Relaxed structures: Ta2Nb4CN2

In Ta2Nb4CN2, every Nb atom was replaced by Ti or V. Each began in the structure of Ta2Nb4CN2, and the atoms and the lattice relaxed within its symmetry.

Ta2Nb4CN2 (C2), relaxed in PBEsol:
{"group": "C2", "cell": {"a": 5.299, "b": 9.182, "c": 4.922, "beta": 90.19}, "sites": [["C", "2b", 0, 0.3327, 0.5], ["N", "2a", 0, 0.0019, 0], ["N", "2b", 0, 0.6674, 0.5], ["Nb", "4c", 0.1645, 0.5004, 0.2481], ["Nb", "4c", 0.1666, 0.8317, 0.2453], ["Ta", "4c", 0.1691, 0.167, 0.2487]]}

Ta2Nb4CN2 (C2), relaxed in r2SCAN+SOC:
{"group": "C2", "cell": {"a": 5.335, "b": 9.243, "c": 4.945, "beta": 90.27}, "sites": [["C", "2b", 0, 0.3323, 0.5], ["N", "2a", 0, 0.0026, 0], ["N", "2b", 0, 0.6673, 0.5], ["Nb", "4c", 0.1639, 0.5003, 0.2473], ["Nb", "4c", 0.1669, 0.8314, 0.2443], ["Ta", "4c", 0.169, 0.1673, 0.2483]]}

Ta2Ti4CN2 (C2), relaxed in PBEsol:
{"group": "C2", "cell": {"a": 5.197, "b": 9.061, "c": 4.786, "beta": 90.83}, "sites": [["C", "2b", 0, 0.6646, 0.5], ["N", "2a", 0, 0.0023, 0], ["N", "2b", 0, 0.3299, 0.5], ["Ta", "4c", 0.1723, 0.8348, 0.7508], ["Ti", "4c", 0.1679, 0.1677, 0.7554], ["Ti", "4c", 0.1698, 0.499, 0.7411]]}

Ta2Ti4CN2 (C2), relaxed in r2SCAN+SOC:
{"group": "C2", "cell": {"a": 5.234, "b": 9.126, "c": 4.807, "beta": 90.8}, "sites": [["C", "2b", 0, 0.665, 0.5], ["N", "2a", 0, 0.0016, 0], ["N", "2b", 0, 0.3297, 0.5], ["Ta", "4c", 0.1718, 0.8349, 0.7506], ["Ti", "4c", 0.1676, 0.1678, 0.7567], ["Ti", "4c", 0.1689, 0.4992, 0.7414]]}

Ta2V4CN2 (C2), relaxed in PBEsol:
{"group": "C2", "cell": {"a": 5.014, "b": 8.752, "c": 4.654, "beta": 92.07}, "sites": [["C", "2b", 0, 0.6602, 0.5], ["N", "2a", 0, 0.0097, 0], ["N", "2b", 0, 0.3301, 0.5], ["Ta", "4c", 0.1784, 0.8335, 0.7602], ["V", "4c", 0.1662, 0.5001, 0.7473], ["V", "4c", 0.1704, 0.1663, 0.7521]]}

Ta2V4CN2 (C2), relaxed in r2SCAN+SOC:
{"group": "C2", "cell": {"a": 5.046, "b": 8.801, "c": 4.67, "beta": 91.83}, "sites": [["C", "2b", 0, 0.6599, 0.5], ["N", "2a", 0, 0.0088, 0], ["N", "2b", 0, 0.3301, 0.5], ["Ta", "4c", 0.1783, 0.833, 0.7597], ["V", "4c", 0.1643, 0.5006, 0.7495], ["V", "4c", 0.1698, 0.167, 0.7545]]}

Ta2V4CN2 (C2), held on the lattice of Ta2Nb4CN2, relaxed in r2SCAN:
{"group": "C2", "cell": {"a": 5.335, "b": 9.243, "c": 4.946, "beta": 90.26}, "sites": [["C", "2b", 0, 0.3392, 0.5], ["N", "2a", 0, 0.9954, 0], ["N", "2b", 0, 0.6704, 0.5], ["Ta", "4c", 0.1742, 0.1668, 0.2504], ["V", "4c", 0.1594, 0.4978, 0.2558], ["V", "4c", 0.1639, 0.8329, 0.2434]]}

Ta2V4CN2 (C2), held on the lattice of Ta2Nb4CN2, relaxed in PBEsol:
{"group": "C2", "cell": {"a": 5.299, "b": 9.182, "c": 4.922, "beta": 90.19}, "sites": [["C", "2b", 0, 0.3391, 0.5], ["N", "2a", 0, 0.9942, 0], ["N", "2b", 0, 0.67, 0.5], ["Ta", "4c", 0.1727, 0.1659, 0.2508], ["V", "4c", 0.1635, 0.4987, 0.2589], ["V", "4c", 0.1642, 0.8337, 0.2484]]}

Ta2V4CN2 (C2), held on the lattice of Ta2Nb4CN2, relaxed in r2SCAN+SOC:
{"group": "C2", "cell": {"a": 5.335, "b": 9.243, "c": 4.945, "beta": 90.27}, "sites": [["C", "2b", 0, 0.3392, 0.5], ["N", "2a", 0, 0.9953, 0], ["N", "2b", 0, 0.6703, 0.5], ["Ta", "4c", 0.174, 0.1668, 0.2504], ["V", "4c", 0.1594, 0.4979, 0.2557], ["V", "4c", 0.1638, 0.833, 0.2437]]}
